Monoclinic Mg2CdBeS4 from first principles

This crystal was built from Mg2CdZnS4 (Cm; itself made from ZnS by substitution) by replacing Zn by Be.

Method
The geometry is from PBEsol (VASP, 450 eV cutoff) under symmetry constraints.

Computing times, on virtual CPUs of a shared server
Method | k-points | One run
PBEsol (VASP) | 7×4×7 | 1.7 min on 1 CPU
One run is the wall time to compute the 8-atom cell from scratch, at fixed geometry with those k-points, plus any analysis of its bands, orbitals and charges, which differs between methods.

The formation energy's elemental references include the S8 molecule.

Structure
data_Mg2CdBeS4
_symmetry_space_group_name_H-M 'Cm'
_symmetry_Int_Tables_number 8
_cell_length_a 14.24
_cell_length_b 3.866
_cell_length_c 6.777
_cell_angle_alpha 90
_cell_angle_beta 117.27
_cell_angle_gamma 90
loop_
_atom_site_label
_atom_site_fract_x
_atom_site_fract_y
_atom_site_fract_z
Mg1 0.5115 0 0.8457
Mg2 0.9898 0 0.3275
S1 0.3177 0 0.6882
S2 0.5563 0 0.2296
S3 0.7965 0 0.0969
S4 0.0787 0 0.7349
Be1 0.2473 0 0.9053
Cd1 0.7522 0 0.4219

Mg has 4 S at 2.38 to 2.46 Å; Be has 4 S at 2.13 to 2.25 Å; Cd has 4 S at 2.48 to 2.55 Å.

Properties
Property | PBEsol
Band gap (eV) | 2.46
Formation energy (eV/atom) | −1.072
Volume per atom (Å³) | 20.73
Mean static permittivity | 8.2
Bulk modulus (GPa) | 64
Harmonic-mean electron mass (m_e) | 0.244
Harmonic-mean hole mass (m_e) | 0.62
Mean electronic permittivity | 4.98
Shear modulus (GPa) | 22
Debye temperature from elasticity (K) | 330
Highest TO phonon at Γ (cm⁻¹) | 503

In PBEsol the gap is direct; the valence edge is mainly S p; the conduction edge is mainly S s and Cd s.

Stability
At 0 K, PBEsol finds no imaginary vibration at the zone centre.